Relaxed structures: YScIrZn

Films of YScIrZn with (110) faces were cut to different thicknesses. Each has the bulk's composition, and bare surfaces. The in-plane lattice was held at the bulk's, and all atoms relaxed.

YScIrZn (F-43m), relaxed in PBEsol:
{"group": "F-43m", "cell": {"a": 6.688}, "sites": [["Ir", "4c", 0.25, 0.25, 0.25], ["Sc", "4b", 0, 0, 0.5], ["Y", "4a", 0, 0, 0], ["Zn", "4d", 0.25, 0.25, 0.75]]}

The (110) surface of YScIrZn (F-43m), 4.7 Å film, relaxed in r2SCAN:
8
Lattice="6.7472 0 0 0 4.771 0 0 0 15.3646" pbc="T T F"
Y 3.465 2.385 6.185
Zn 1.479 0 6.634
Sc 6.692 2.385 6.628
Ir 5.232 0 7.029
Ir 1.858 2.385 8.335
Sc 3.318 0 8.737
Zn 4.852 2.385 8.731
Y 0.092 0 9.18

The (110) surface of YScIrZn (F-43m), 4.7 Å film, relaxed in PBEsol:
8
Lattice="6.6879 0 0 0 4.7291 0 0 0 15.3646" pbc="T T F"
Y 3.435 2.365 6.2
Sc 6.632 2.365 6.619
Zn 1.476 0 6.652
Ir 5.176 0 7.021
Ir 1.832 2.365 8.344
Sc 3.288 0 8.745
Zn 4.82 2.365 8.713
Y 0.091 0 9.165

The (110) surface of YScIrZn (F-43m), 7.1 Å film, relaxed in r2SCAN:
12
Lattice="6.7472 0 0 0 4.771 0 0 0 17.7292" pbc="T T F"
Y 3.426 2.385 6.331
Zn 1.603 0 6.409
Sc 6.7 2.385 6.598
Ir 5.105 0 6.788
Y 0.075 0 8.865
Sc 3.399 0 8.865
Ir 1.781 2.385 8.865
Zn 4.935 2.385 8.865
Ir 5.105 0 10.941
Sc 6.7 2.385 11.131
Zn 1.603 0 11.32
Y 3.426 2.385 11.398

The (110) surface of YScIrZn (F-43m), 7.1 Å film, relaxed in PBEsol:
12
Lattice="6.6879 0 0 0 4.7291 0 0 0 17.7292" pbc="T T F"
Zn 1.594 0 6.433
Y 3.396 2.365 6.357
Sc 6.641 2.365 6.618
Ir 5.055 0 6.804
Y 0.078 0 8.865
Sc 3.362 0 8.865
Ir 1.768 2.365 8.865
Zn 4.891 2.365 8.865
Ir 5.055 0 10.925
Sc 6.641 2.365 11.111
Zn 1.594 0 11.296
Y 3.396 2.365 11.372

The (110) surface of YScIrZn (F-43m), 9.5 Å film, relaxed in r2SCAN:
16
Lattice="6.7472 0 0 0 4.771 0 0 0 20.0938" pbc="T T F"
Y 3.457 2.385 6.158
Zn 1.523 0 6.51
Sc 0.013 2.385 6.518
Ir 5.18 0 6.834
Ir 1.795 2.385 8.536
Zn 4.967 2.385 8.564
Sc 3.319 0 8.711
Y 6.735 0 9.048
Y 3.362 2.385 11.046
Sc 6.693 2.385 11.383
Zn 1.593 0 11.53
Ir 5.169 0 11.557
Ir 1.806 2.385 13.26
Sc 3.387 0 13.576
Zn 4.896 2.385 13.584
Y 0.083 0 13.936

The (110) surface of YScIrZn (F-43m), 9.5 Å film, relaxed in PBEsol:
16
Lattice="6.6879 0 0 0 4.7291 0 0 0 20.0938" pbc="T T F"
Y 3.425 2.365 6.19
Sc 0.005 2.365 6.533
Zn 1.517 0 6.564
Ir 5.124 0 6.855
Ir 1.778 2.365 8.532
Zn 4.928 2.365 8.579
Sc 3.292 0 8.739
Y 6.681 0 9.055
Y 3.337 2.365 11.039
Sc 6.636 2.365 11.355
Zn 1.584 0 11.514
Ir 5.122 0 11.562
Ir 1.78 2.365 13.238
Zn 4.861 2.365 13.529
Sc 3.349 0 13.561
Y 0.082 0 13.904
